Relaxed structures: Cs5CuSb2

Films of Cs5CuSb2 were cut with (10-10) or (11-20) faces. Each has the bulk's composition, and bare surfaces. Indices refer to the conventional cell of the ordered crystal (R-3m). The in-plane lattice was held at the bulk's, and all atoms relaxed.

Cs5CuSb2 (R-3m), relaxed in r2SCAN+rVV10:
{"group": "R-3m", "cell": {"a": 6.39, "c": 29.223}, "sites": [["Cs", "3a", 0, 0, 0], ["Cs", "6c", 0, 0, 0.1426], ["Cs", "6c", 0, 0, 0.2842], ["Cu", "3b", 0, 0, 0.5], ["Sb", "6c", 0, 0, 0.4152]]}

The (10-10) surface of Cs5CuSb2 (R-3m), 9.2 Å film, relaxed in r2SCAN:
40
Lattice="29.5859 0 0 0 6.4745 0 0 0 20.3286" pbc="T T F"
Cs 21.573 3.237 4.347
Cs 24.676 0 5.272
Cs 7.284 3.237 5.395
Cs 28.946 3.237 5.925
Cs 3.283 3.237 6.186
Cs 12.425 0 6.299
Sb 25.452 3.237 6.988
Cs 16.878 3.237 7.101
Sb 6.478 0 7.444
Cu 22.987 3.237 7.378
Sb 1.442 0 7.637
Cu 3.963 0 7.581
Sb 20.504 3.237 7.73
Sb 13.179 3.237 8.262
Cs 22.254 0 8.856
Cs 27.156 0 8.897
Cs 9.331 3.237 8.903
Cs 5.14 3.237 9.628
Cs 16.963 0 9.79
Cs 0 3.237 10.164
Cu 14.793 3.237 10.164
Cs 12.623 0 10.539
Cs 24.446 3.237 10.701
Cs 2.43 0 11.432
Cs 20.255 3.237 11.425
Cs 7.332 0 11.473
Sb 16.407 3.237 12.066
Sb 9.082 3.237 12.598
Cu 25.623 0 12.748
Sb 28.144 0 12.691
Sb 23.108 0 12.884
Cu 6.599 3.237 12.951
Cs 12.708 3.237 13.228
Sb 4.133 3.237 13.34
Cs 17.161 0 14.03
Cs 26.303 3.237 14.142
Cs 0.64 3.237 14.404
Cs 22.302 3.237 14.934
Cs 4.909 0 15.057
Cs 8.013 3.237 15.981

The (10-10) surface of Cs5CuSb2 (R-3m), 9.2 Å film, relaxed in PBEsol:
40
Lattice="29.125 0 0 0 6.3479 0 0 0 20.3286" pbc="T T F"
Cs 21.177 3.174 4.476
Cs 24.415 0 5.283
Cs 7.149 3.174 5.508
Cs 28.466 3.174 6.006
Cs 12.282 0 6.332
Cs 3.192 3.174 6.283
Sb 25.038 3.174 7.046
Cs 16.564 3.174 7.111
Cu 22.585 3.174 7.426
Sb 6.361 0 7.528
Cu 3.862 0 7.637
Sb 1.355 0 7.679
Sb 20.115 3.174 7.796
Sb 12.951 3.174 8.279
Cs 21.876 0 8.836
Cs 26.689 0 8.945
Cs 9.208 3.174 8.913
Cs 5.098 3.174 9.642
Cs 16.731 0 9.815
Cs 0 3.174 10.164
Cu 14.562 3.174 10.164
Cs 12.394 0 10.513
Cs 24.027 3.174 10.686
Cs 2.436 0 11.383
Cs 19.917 3.174 11.416
Cs 7.249 0 11.492
Sb 16.174 3.174 12.05
Sb 9.01 3.174 12.532
Cu 25.263 0 12.692
Sb 27.77 0 12.65
Sb 22.764 0 12.8
Cu 6.54 3.174 12.903
Cs 12.561 3.174 13.218
Sb 4.087 3.174 13.283
Cs 16.843 0 13.997
Cs 25.933 3.174 14.046
Cs 0.659 3.174 14.322
Cs 21.976 3.174 14.82
Cs 4.71 0 15.046
Cs 7.948 3.174 15.852

The (10-10) surface of Cs5CuSb2 (R-3m), 9.2 Å film, relaxed in r2SCAN+rVV10:
40
Lattice="29.2221 0 0 0 6.3899 0 0 0 20.3286" pbc="T T F"
Cs 21.352 3.195 4.324
Cs 7.423 3.195 5.321
Cs 24.147 0 5.51
Cs 28.707 3.195 5.972
Cs 3.409 3.195 6.063
Cs 11.821 0 6.49
Cs 16.612 3.195 7.144
Sb 25.24 3.195 7.102
Sb 6.635 0 7.37
Cu 22.767 3.195 7.426
Cu 4.127 0 7.569
Sb 1.613 0 7.676
Sb 20.282 3.195 7.68
Sb 12.92 3.195 8.342
Cs 26.939 0 8.827
Cs 21.999 0 8.99
Cs 9.105 3.195 8.955
Cs 4.943 3.195 9.544
Cs 16.761 0 9.72
Cs 0 3.195 10.164
Cu 14.611 3.195 10.164
Cs 12.461 0 10.609
Cs 24.279 3.195 10.784
Cs 7.223 0 11.339
Cs 20.117 3.195 11.374
Cs 2.283 0 11.501
Sb 16.302 3.195 11.987
Sb 8.94 3.195 12.648
Sb 27.609 0 12.653
Cu 25.096 0 12.759
Cu 6.455 3.195 12.902
Sb 22.587 0 12.959
Sb 3.982 3.195 13.227
Cs 12.61 3.195 13.184
Cs 17.401 0 13.838
Cs 25.813 3.195 14.266
Cs 0.516 3.195 14.357
Cs 5.075 0 14.819
Cs 21.799 3.195 15.007
Cs 7.87 3.195 16.005

The (11-20) surface of Cs5CuSb2 (R-3m), 9.5 Å film, relaxed in r2SCAN:
24
Lattice="10.5466 -0.0148 0 -3.9598 10.4917 0 0 0 19.3467" pbc="T T F"
Cs 0.522 2.076 5.97
Cs 6.065 8.401 5.97
Cs 4.691 3.123 6.103
Cs 1.896 7.354 6.103
Sb 7.646 0.763 6.562
Sb -1.059 9.714 6.562
Cu 5.273 -0.007 6.669
Cs -1.98 5.246 6.925
Cs 0 0 9.673
Cs 3.815 1.576 9.673
Cs 7.769 2.772 9.673
Sb 0.922 4.397 9.673
Cu 3.293 5.238 9.673
Sb 5.665 6.08 9.673
Cs -1.182 7.705 9.673
Cs 2.772 8.901 9.673
Cs -1.98 5.246 12.421
Cu 5.273 -0.007 12.678
Sb 7.646 0.763 12.785
Sb -1.059 9.714 12.785
Cs 4.691 3.123 13.244
Cs 1.896 7.354 13.244
Cs 0.522 2.076 13.377
Cs 6.065 8.401 13.377

The (11-20) surface of Cs5CuSb2 (R-3m), 9.5 Å film, relaxed in PBEsol:
24
Lattice="10.3771 -0.0008 0 -3.8824 10.2866 0 0 0 19.3467" pbc="T T F"
Cs 0.528 2.042 6.024
Cs 5.967 8.244 6.024
Cs 4.655 3.108 6.202
Cs 1.84 7.178 6.202
Sb 7.548 0.769 6.619
Sb -1.053 9.517 6.619
Cu 5.189 0 6.716
Cs -1.941 5.143 6.962
Cs 0 0 9.673
Cs 3.733 1.518 9.673
Cs 7.655 2.737 9.673
Sb 0.891 4.306 9.673
Cu 3.247 5.143 9.673
Sb 5.604 5.98 9.673
Cs -1.16 7.549 9.673
Cs 2.762 8.768 9.673
Cs -1.941 5.143 12.385
Cu 5.189 0 12.63
Sb 7.548 0.769 12.727
Sb -1.053 9.517 12.727
Cs 4.655 3.108 13.145
Cs 1.84 7.178 13.145
Cs 0.528 2.042 13.322
Cs 5.967 8.244 13.322

The (11-20) surface of Cs5CuSb2 (R-3m), 9.5 Å film, relaxed in r2SCAN+rVV10:
24
Lattice="10.4159 -0.012 0 -3.9081 10.3546 0 0 0 19.3467" pbc="T T F"
Cs 0.568 2.041 5.992
Cs 5.94 8.302 5.992
Cs 4.578 3.194 6.315
Cs 1.93 7.149 6.315
Cu 5.208 -0.006 6.622
Sb 7.548 0.84 6.594
Sb -1.04 9.503 6.594
Cs -1.954 5.177 6.849
Cs 0 0 9.673
Cs 3.804 1.443 9.673
Cs 7.706 2.827 9.673
Sb 0.928 4.265 9.673
Cu 3.254 5.171 9.673
Sb 5.58 6.077 9.673
Cs -1.198 7.515 9.673
Cs 2.704 8.899 9.673
Cs -1.954 5.177 12.498
Cu 5.208 -0.006 12.725
Sb 7.548 0.84 12.752
Sb -1.04 9.503 12.752
Cs 4.578 3.194 13.032
Cs 1.93 7.149 13.032
Cs 0.568 2.041 13.354
Cs 5.94 8.302 13.354
